Relaxed structures: Hf2N

A uniaxial stress strained Hf2N along [001]. Positive strain is tensile. The atoms and the rest of the lattice relaxed, so that the only stress is the imposed one.

Hf2N (P42/mnm), +1% uniaxial strain along [001], relaxed in PBE (VASP):
{"group": "P4_2/mnm", "cell": {"a": 5.332, "c": 3.287}, "sites": [["Hf", "4f", 0.2047, 0.7953, 0.5], ["N", "2a", 0, 0, 0]]}

Hf2N (P42/mnm), +2% uniaxial strain along [001], relaxed in PBE (VASP):
{"group": "P4_2/mnm", "cell": {"a": 5.32, "c": 3.319}, "sites": [["Hf", "4f", 0.2048, 0.7952, 0.5], ["N", "2a", 0, 0, 0]]}

Hf2N (P42/mnm), +3% uniaxial strain along [001], relaxed in PBE (VASP):
{"group": "P4_2/mnm", "cell": {"a": 5.309, "c": 3.352}, "sites": [["Hf", "4f", 0.2051, 0.7949, 0.5], ["N", "2a", 0, 0, 0]]}

Hf2N (P42/mnm), +3% uniaxial strain along [001], other dimensions held, relaxed in PBE (VASP):
{"group": "P4_2/mnm", "cell": {"a": 5.343, "c": 3.352}, "sites": [["Hf", "4f", 0.2049, 0.7951, 0.5], ["N", "2a", 0, 0, 0]]}
